Relaxed structures: Na3Tl2Br5

In Na3Tl2Br5, a fraction x of the Na atoms was replaced by Li. Every composition used one cell of 10 atoms with 3 of these sites, and the atoms and the lattice relaxed.

Na3Tl2Br5 (C2/m), relaxed in BEEF-vdW (VASP):
{"group": "C2/m", "cell": {"a": 15.913, "b": 4.522, "c": 11.42, "beta": 125.33}, "sites": [["Br", "2d", 0, 0.5, 0.5], ["Br", "4i", 0.0873, 0.5, 0.9149], ["Br", "4i", 0.1912, 0, 0.31], ["Na", "2a", 0, 0, 0], ["Na", "4i", 0.1151, 0.5, 0.3787], ["Tl", "4i", 0.1724, 0, 0.7703]]}

Na3Tl2Br5 (C2/m), relaxed in r2SCAN+SOC (our DFT code):
{"group": "C2/m", "cell": {"a": 15.671, "b": 4.36, "c": 11.207, "beta": 125.69}, "sites": [["Br", "2d", 0, 0.5, 0.5], ["Br", "4i", 0.0891, 0.5, 0.9155], ["Br", "4i", 0.1948, 0, 0.3075], ["Na", "2a", 0, 0, 0], ["Na", "4i", 0.1149, 0.5, 0.3777], ["Tl", "4i", 0.1721, 0, 0.7703]]}

Na3Tl2Br5 (C2/m), relaxed in HSEsol (our DFT code):
{"group": "C2/m", "cell": {"a": 15.542, "b": 4.321, "c": 11.114, "beta": 125.71}, "sites": [["Br", "2d", 0, 0.5, 0.5], ["Br", "4i", 0.0898, 0.5, 0.9152], ["Br", "4i", 0.1964, 0, 0.307], ["Na", "2a", 0, 0, 0], ["Na", "4i", 0.1148, 0.5, 0.3767], ["Tl", "4i", 0.1716, 0, 0.7694]]}

Na2LiTl2Br5 (C2/m), relaxed in PBEsol (our DFT code):
{"group": "C2/m", "cell": {"a": 15.476, "b": 4.2, "c": 10.911, "beta": 125.97}, "sites": [["Br", "2d", 0, 0.5, 0.5], ["Br", "4i", 0.0823, 0.5, 0.9219], ["Br", "4i", 0.1942, 0, 0.2945], ["Li", "2a", 0, 0, 0], ["Na", "4i", 0.1172, 0.5, 0.3782], ["Tl", "4i", 0.1708, 0, 0.7768]]}

Na2LiTl2Br5 (C2/m), relaxed in BEEF-vdW (VASP):
{"group": "C2/m", "cell": {"a": 15.821, "b": 4.429, "c": 11.184, "beta": 125.51}, "sites": [["Br", "2d", 0, 0.5, 0.5], ["Br", "4i", 0.0808, 0.5, 0.9213], ["Br", "4i", 0.189, 0, 0.2989], ["Li", "2a", 0, 0, 0], ["Na", "4i", 0.1172, 0.5, 0.3772], ["Tl", "4i", 0.1716, 0, 0.7756]]}

Na2LiTl2Br5 (C2/m), relaxed in r2SCAN+SOC (our DFT code):
{"group": "C2/m", "cell": {"a": 15.636, "b": 4.262, "c": 11.032, "beta": 125.91}, "sites": [["Br", "2d", 0, 0.5, 0.5], ["Br", "4i", 0.0817, 0.5, 0.9207], ["Br", "4i", 0.1927, 0, 0.2981], ["Li", "2a", 0, 0, 0], ["Na", "4i", 0.1166, 0.5, 0.3787], ["Tl", "4i", 0.1724, 0, 0.7769]]}

Na2LiTl2Br5 (C2/m), relaxed in HSEsol (our DFT code):
{"group": "C2/m", "cell": {"a": 15.48, "b": 4.215, "c": 10.916, "beta": 125.9}, "sites": [["Br", "2d", 0, 0.5, 0.5], ["Br", "4i", 0.0816, 0.5, 0.9214], ["Br", "4i", 0.1937, 0, 0.2961], ["Li", "2a", 0, 0, 0], ["Na", "4i", 0.1167, 0.5, 0.3778], ["Tl", "4i", 0.1716, 0, 0.7765]]}

Na2LiTl2Br5 (C2/m), relaxed in HSE06 (our DFT code):
{"group": "C2/m", "cell": {"a": 15.669, "b": 4.338, "c": 11.086, "beta": 125.69}, "sites": [["Br", "2d", 0, 0.5, 0.5], ["Br", "4i", 0.082, 0.5, 0.9215], ["Br", "4i", 0.1912, 0, 0.2982], ["Li", "2a", 0, 0, 0], ["Na", "4i", 0.1159, 0.5, 0.3764], ["Tl", "4i", 0.1724, 0, 0.7753]]}

NaLi2Tl2Br5 (Cm), relaxed in PBEsol (our DFT code):
{"group": "Cm", "cell": {"a": 14.787, "b": 4.188, "c": 10.692, "beta": 123.21}, "sites": [["Br", "2a", 0.01, 0.5, 0.4923], ["Br", "2a", 0.0898, 0.5, 0.9299], ["Br", "2a", 0.1812, 0, 0.3155], ["Br", "2a", 0.3216, 0.5, 0.7251], ["Br", "2a", 0.4146, 0, 0.0829], ["Li", "2a", 0.0003, 0, 0.996], ["Li", "2a", 0.0929, 0.5, 0.3379], ["Na", "2a", 0.3872, 0, 0.6212], ["Tl", "2a", 0.1741, 0, 0.7687], ["Tl", "2a", 0.3284, 0.5, 0.2304]]}

NaLi2Tl2Br5 (Cm), relaxed in HSE06 (our DFT code):
{"group": "Cm", "cell": {"a": 14.983, "b": 4.281, "c": 10.898, "beta": 122.09}, "sites": [["Br", "2a", 0.0839, 0.5, 0.9152], ["Br", "2a", 0.1713, 0, 0.2708], ["Br", "2a", 0.3191, 0.5, 0.6726], ["Br", "2a", 0.4093, 0, 0.0695], ["Br", "2a", 0.49, 0, 0.5073], ["Li", "2a", 0.0029, 0, 0.0133], ["Li", "2a", 0.4124, 0, 0.6685], ["Na", "2a", 0.113, 0.5, 0.3792], ["Tl", "2a", 0.1736, 0, 0.7696], ["Tl", "2a", 0.3245, 0.5, 0.234]]}

Li3Tl2Br5 (C2/m), relaxed in HSEsol (our DFT code):
{"group": "C2/m", "cell": {"a": 14.422, "b": 4.173, "c": 10.05, "beta": 117.64}, "sites": [["Br", "2d", 0, 0.5, 0.5], ["Br", "4i", 0.1022, 0.5, 0.933], ["Br", "4i", 0.1522, 0, 0.2946], ["Li", "2a", 0, 0, 0], ["Li", "4i", 0.0647, 0.5, 0.3096], ["Tl", "4i", 0.1806, 0, 0.7463]]}
